Relaxed structures: YAgSe2

Films of YAgSe2 were cut with (10-10) or (11-20) faces. Each has the bulk's composition, and bare surfaces. The in-plane lattice was held at the bulk's, and all atoms relaxed.

YAgSe2 (P-3m1), relaxed in r2SCAN+D3(BJ)-ATM:
{"group": "P-3m1", "cell": {"a": 4.057, "c": 6.666}, "sites": [["Ag", "1a", 0, 0, 0], ["Se", "2d", "1/3", "2/3", 0.2531], ["Y", "1b", 0, 0, 0.5]]}

The (10-10) surface of YAgSe2 (P-3m1), 13.9 Å film, relaxed in HSE06:
16
Lattice="4.0739 0 0 0 6.7456 0 0 0 25.7634" pbc="T T F"
Se 0 1.285 6.52
Y 2.037 2.805 7.615
Ag 2.037 6.419 7.691
Se 0 4.658 8.571
Se 2.037 1.534 10.091
Y 0 3.277 11.099
Ag 0 6.606 11.112
Se 2.037 4.959 12.204
Se 0 1.787 13.56
Ag 2.037 0.14 14.651
Y 2.037 3.469 14.664
Se 0 5.211 15.672
Se 2.037 2.088 17.192
Ag 0 0.327 18.073
Y 0 3.94 18.148
Se 2.037 5.46 19.243

The (10-10) surface of YAgSe2 (P-3m1), 13.9 Å film, relaxed in PBEsol:
16
Lattice="4.0194 0 0 0 6.5486 0 0 0 25.7634" pbc="T T F"
Se 0 1.304 6.597
Y 2.01 2.848 7.685
Ag 2.01 6.332 7.793
Se 0 4.676 8.672
Se 2.01 1.502 10.101
Y 0 3.219 11.137
Ag 0 6.446 11.12
Se 2.01 4.899 12.247
Se 0 1.65 13.516
Ag 2.01 0.103 14.643
Y 2.01 3.33 14.627
Se 0 5.047 15.663
Se 2.01 1.872 17.092
Ag 0 0.216 17.971
Y 0 3.7 18.079
Se 2.01 5.245 19.166

The (10-10) surface of YAgSe2 (P-3m1), 13.9 Å film, relaxed in r2SCAN:
16
Lattice="4.0759 0 0 0 6.703 0 0 0 25.7634" pbc="T T F"
Se 0 1.288 6.52
Y 2.038 2.819 7.606
Ag 2.038 6.405 7.732
Se 0 4.67 8.585
Se 2.038 1.529 10.081
Y 0 3.269 11.102
Ag 0 6.572 11.106
Se 2.038 4.952 12.214
Se 0 1.751 13.549
Ag 2.038 0.131 14.657
Y 2.038 3.434 14.662
Se 0 5.174 15.683
Se 2.038 2.033 17.179
Ag 0 0.298 18.031
Y 0 3.884 18.157
Se 2.038 5.415 19.243

The (10-10) surface of YAgSe2 (P-3m1), 13.9 Å film, relaxed in r2SCAN+D3(BJ)-ATM:
16
Lattice="4.0571 0 0 0 6.6658 0 0 0 25.7634" pbc="T T F"
Se 0 1.307 6.533
Y 2.029 2.839 7.622
Ag 2.029 6.396 7.759
Se 0 4.678 8.615
Se 2.029 1.532 10.085
Y 0 3.261 11.113
Ag 0 6.547 11.113
Se 2.029 4.94 12.226
Se 0 1.726 13.537
Ag 2.029 0.118 14.651
Y 2.029 3.405 14.65
Se 0 5.133 15.679
Se 2.029 1.988 17.148
Ag 0 0.27 18.004
Y 0 3.827 18.141
Se 2.029 5.359 19.231

The (11-20) surface of YAgSe2 (P-3m1), 12.1 Å film, relaxed in r2SCAN+D3(BJ)-ATM:
24
Lattice="6.6658 0 0 0 7.0271 0 0 0 23.0486" pbc="T T F"
Se 4.952 1.391 6.284
Se 1.714 5.636 6.284
Y 3.333 3.514 6.804
Ag 0 3.514 6.891
Ag 0 0 7.809
Y 3.333 0 8.279
Se 1.695 2.271 8.609
Se 4.971 4.756 8.609
Se 4.963 1.185 10.405
Se 1.703 5.842 10.405
Y 3.333 3.514 10.679
Ag 0 3.514 10.824
Ag 0 0 12.224
Y 3.333 0 12.37
Se 1.703 2.329 12.644
Se 4.963 4.698 12.644
Se 4.971 1.242 14.44
Se 1.695 5.785 14.44
Y 3.333 3.514 14.769
Ag 0 3.514 15.24
Ag 0 0 16.157
Y 3.333 0 16.245
Se 1.714 2.123 16.765
Se 4.952 4.904 16.765
